Relaxed structures: AgTlTe

In AgTlTe, every Te atom was replaced by S or Se. Each began in the structure of AgTlTe, and the atoms and the lattice relaxed within its symmetry.

AgTlS (Pnma), relaxed in PBEsol (VASP):
{"group": "Pnma", "cell": {"a": 8.871, "b": 4.336, "c": 7.162}, "sites": [["Ag", "4c", 0.2338, 0.75, 0.4248], ["S", "4c", 0.205, 0.25, 0.5873], ["Tl", "4c", 0.0004, 0.25, 0.2249]]}
